Tetragonal VCrNi8 from first principles

This crystal was modelled from MoNi4 (I4/m) by replacing Mo by V, then replacing 50% of the V by Cr in an ordered pattern.

Method
Our DFT code relaxed the cell in r2SCAN, with our DFT code's soft PAW datasets, plane waves to 500 eV, Gaussian smearing of 0.1 eV. A copy was also relaxed with the hybrid HSE06 (our DFT code) and PBEsol (our DFT code).

Computing times, on virtual CPUs of a shared AMD EPYC server
Method | k-points | One run
r2SCAN (our DFT code) | 9×6×6 | 58 s on 1 CPU
PBEsol (our DFT code) | 9×6×6 | 39 s on 1 CPU
r2SCAN (our DFT code, second run) | 9×6×6 | 1.7 min on 1 CPU
OFR2 (VASP) | 9×6×6 | not given
HSE06 (our DFT code) | 9×6×6 | 59 s on 8 CPUs
PBEsol+DMFT (w2dynamics) | 12×8×8 | not given
One run is the wall time to compute the 10-atom cell from scratch, at fixed geometry with those k-points, plus any analysis of its bands, orbitals and charges, which differs between methods. DMFT's k-points and times are for primitive cells, which can have fewer atoms, and one run covers its bands and all the iterations of its loop.

The properties listed below are for a state with no moment on Cr or Ni. HSE06 tends to make a metal's bands too wide and its moments too large, so a GGA is often nearer to measurement. The density of states is a broadened average over interpolated bands, and can be 20% or more from the value at the Fermi level itself.

Structure
The crystal is tetragonal (P4/m). Its primitive cell in JSON:
{"lattice_angstrom": [[0.0, 0.0, -3.4463], [0.0, 5.5543, 0.0], [5.5543, 0.0, 0.0]], "species": ["Ni", "Ni", "Ni", "Ni", "Ni", "Ni", "Ni", "Ni", "Cr", "V"], "fractional": [[0.0, 0.1999, 0.3982], [0.5, 0.7029, 0.9021], [0.5, 0.2971, 0.0979], [0.0, 0.8001, 0.6018], [0.0, 0.6018, 0.1999], [0.5, 0.0979, 0.7029], [0.5, 0.9021, 0.2971], [0.0, 0.3982, 0.8001], [0.0, 0.0, 0.0], [0.5, 0.5, 0.5]]}

Stability
At 0 K, r2SCAN finds no imaginary vibration at the zone centre.

Properties
Property | r2SCAN | HSE06 | PBEsol
Formation energy (eV/atom) | −0.025 | 0.209 | −0.113
Volume per atom (Å³) | 10.63 | 10.59 | 10.55
Bulk modulus (GPa) | n/a | 234 | 246
Density of states within 0.4 eV of E_F (states/eV per atom) | 1.29 | 0.65 | 1.35
Shear modulus (GPa) | n/a | 87 | 109
Debye temperature from elasticity (K) | n/a | 473 | 529

It has no band gap in r2SCAN, and the states at the Fermi level are mainly Ni d. It has none in HSE06 either. Dynamical mean-field theory (PBEsol+DMFT in w2dynamics; U = 4.5 eV and J = 0.7 eV on Cr d; U = 8.5 eV and J = 0.93 eV on Ni d; U = 4.9 eV and J = 0.64 eV on V d) describes the paramagnet at 600 K. Such results depend on U and J. The paramagnet is a Fermi liquid. It has a mass enhancement of 1.7 and unscreened d moments of up to 1.0 μB.